Relaxed structures: MnCo2Si

In MnCo2Si, one Si atom in 8 was replaced by Ga, As or Sb. All runs used one cell of 32 atoms, in which the atoms and the lattice relaxed.

MnCo2Si (Fm-3m), spin-polarized, relaxed in r2SCAN+rVV10:
{"group": "Fm-3m", "cell": {"a": 5.571}, "sites": [["Co", "8c", 0.25, 0.25, 0.25], ["Mn", "4a", 0, 0, 0], ["Si", "4b", 0, 0, 0.5]]}

Ga substituting for Si in MnCo2Si (Fm-3m), 1 in 8, spin-polarized, relaxed in r2SCAN:
{"group": "Fm-3m", "cell": {"a": 11.187}, "sites": [["Co", "32f", 0.1248, 0.1248, 0.1248], ["Co", "32f", 0.1274, 0.1274, 0.3726], ["Ga", "4b", 0, 0, 0.5], ["Mn", "8c", 0.25, 0.25, 0.25], ["Mn", "24e", 0, 0, 0.2507], ["Si", "4a", 0, 0, 0], ["Si", "24d", 0, 0.25, 0.25]]}

Ga substituting for Si in MnCo2Si (Fm-3m), 1 in 8, spin-polarized, relaxed in PBEsol:
{"group": "Fm-3m", "cell": {"a": 11.137}, "sites": [["Co", "32f", 0.1247, 0.1247, 0.1247], ["Co", "32f", 0.1274, 0.1274, 0.3726], ["Ga", "4b", 0, 0, 0.5], ["Mn", "8c", 0.25, 0.25, 0.25], ["Mn", "24e", 0, 0, 0.2508], ["Si", "4a", 0, 0, 0], ["Si", "24d", 0, 0.25, 0.25]]}

Ga substituting for Si in MnCo2Si (Fm-3m), 1 in 8, spin-polarized, relaxed in r2SCAN+rVV10:
{"group": "Fm-3m", "cell": {"a": 11.159}, "sites": [["Co", "32f", 0.1248, 0.1248, 0.1248], ["Co", "32f", 0.1273, 0.1273, 0.3727], ["Ga", "4b", 0, 0, 0.5], ["Mn", "8c", 0.25, 0.25, 0.25], ["Mn", "24e", 0, 0, 0.2507], ["Si", "4a", 0, 0, 0], ["Si", "24d", 0, 0.25, 0.25]]}

As substituting for Si in MnCo2Si (Fm-3m), 1 in 8, spin-polarized, relaxed in r2SCAN:
{"group": "Fm-3m", "cell": {"a": 11.203}, "sites": [["As", "4b", 0, 0, 0.5], ["Co", "32f", 0.1252, 0.1252, 0.1252], ["Co", "32f", 0.1257, 0.1257, 0.3743], ["Mn", "8c", 0.25, 0.25, 0.25], ["Mn", "24e", 0, 0, 0.2479], ["Si", "4a", 0, 0, 0], ["Si", "24d", 0, 0.25, 0.25]]}

As substituting for Si in MnCo2Si (Fm-3m), 1 in 8, spin-polarized, relaxed in PBEsol:
{"group": "Fm-3m", "cell": {"a": 11.153}, "sites": [["As", "4b", 0, 0, 0.5], ["Co", "32f", 0.1252, 0.1252, 0.1252], ["Co", "32f", 0.1257, 0.1257, 0.3743], ["Mn", "8c", 0.25, 0.25, 0.25], ["Mn", "24e", 0, 0, 0.248], ["Si", "4a", 0, 0, 0], ["Si", "24d", 0, 0.25, 0.25]]}

As substituting for Si in MnCo2Si (Fm-3m), 1 in 8, spin-polarized, relaxed in r2SCAN+rVV10:
{"group": "Fm-3m", "cell": {"a": 11.176}, "sites": [["As", "4b", 0, 0, 0.5], ["Co", "32f", 0.1252, 0.1252, 0.1252], ["Co", "32f", 0.1257, 0.1257, 0.3743], ["Mn", "8c", 0.25, 0.25, 0.25], ["Mn", "24e", 0, 0, 0.248], ["Si", "4a", 0, 0, 0], ["Si", "24d", 0, 0.25, 0.25]]}

Sb substituting for Si in MnCo2Si (Fm-3m), 1 in 8, spin-polarized, relaxed in r2SCAN:
{"group": "Fm-3m", "cell": {"a": 11.27}, "sites": [["Co", "32f", 0.125, 0.125, 0.125], ["Co", "32f", 0.1288, 0.1288, 0.3712], ["Mn", "8c", 0.25, 0.25, 0.25], ["Mn", "24e", 0, 0, 0.247], ["Sb", "4b", 0, 0, 0.5], ["Si", "4a", 0, 0, 0], ["Si", "24d", 0, 0.25, 0.25]]}

Sb substituting for Si in MnCo2Si (Fm-3m), 1 in 8, spin-polarized, relaxed in PBEsol:
{"group": "Fm-3m", "cell": {"a": 11.218}, "sites": [["Co", "32f", 0.1249, 0.1249, 0.1249], ["Co", "32f", 0.129, 0.129, 0.371], ["Mn", "8c", 0.25, 0.25, 0.25], ["Mn", "24e", 0, 0, 0.2473], ["Sb", "4b", 0, 0, 0.5], ["Si", "4a", 0, 0, 0], ["Si", "24d", 0, 0.25, 0.25]]}

Sb substituting for Si in MnCo2Si (Fm-3m), 1 in 8, spin-polarized, relaxed in r2SCAN+rVV10:
{"group": "Fm-3m", "cell": {"a": 11.242}, "sites": [["Co", "32f", 0.125, 0.125, 0.125], ["Co", "32f", 0.1287, 0.1287, 0.3713], ["Mn", "8c", 0.25, 0.25, 0.25], ["Mn", "24e", 0, 0, 0.2471], ["Sb", "4b", 0, 0, 0.5], ["Si", "4a", 0, 0, 0], ["Si", "24d", 0, 0.25, 0.25]]}
